Relaxed structures: TaWSe4

One point defect at a time was put into TaWSe4: W-on-Se antisite (next to 3 W); Ta vacancy; Se-on-W antisite. The perfect cell has 24 atoms. Its lattice was held, and the atoms relaxed.

A neutral W-on-Se antisite (next to 3 W) in TaWSe4 (P-6m2), 24-atom cell, relaxed in rev-vdW-DF2 (VASP):
{"group": "P3m1", "cell": {"a": 6.752, "c": 12.969}, "sites": [["Se", "1a", 0, 0, 0.3763], ["Se", "1c", "2/3", "1/3", 0.1194], ["Se", "1c", "2/3", "1/3", 0.8602], ["Se", "3d", 0.1643, 0.3285, 0.8562], ["Se", "3d", 0.167, 0.3341, 0.1218], ["Se", "3d", 0.5003, 0.0007, 0.381], ["Se", "3d", 0.5032, 0.0064, 0.6375], ["Ta", "1a", 0, 0, 0.9923], ["Ta", "3d", 0.004, 0.502, 0.989], ["W", "1a", 0, 0, 0.6505], ["W", "1c", "2/3", "1/3", 0.5067], ["W", "3d", 0.1591, 0.3182, 0.5127]]}

A neutral Se-on-W antisite in TaWSe4 (P-6m2), 24-atom cell, relaxed in rev-vdW-DF2 (VASP):
{"group": "Amm2", "cell": {"a": 12.969, "b": 6.752, "c": 11.694}, "sites": [["Se", "2a", 0, 0, 0.9009], ["Se", "4c", 0.1263, 0, 0.1618], ["Se", "4c", 0.1274, 0, 0.6635], ["Se", "4c", 0.3689, 0, 0.8329], ["Se", "4c", 0.3692, 0, 0.3329], ["Se", "8f", 0.1353, 0.227, 0.4156], ["Se", "8f", 0.3677, 0.2498, 0.5834], ["Ta", "2b", 0.5, 0, 0.1653], ["Ta", "2b", 0.5, 0, 0.6655], ["Ta", "4e", 0.5, 0.2488, 0.9176], ["W", "2a", 0, 0, 0.3291], ["W", "4d", 0, 0.2362, 0.5785]]}
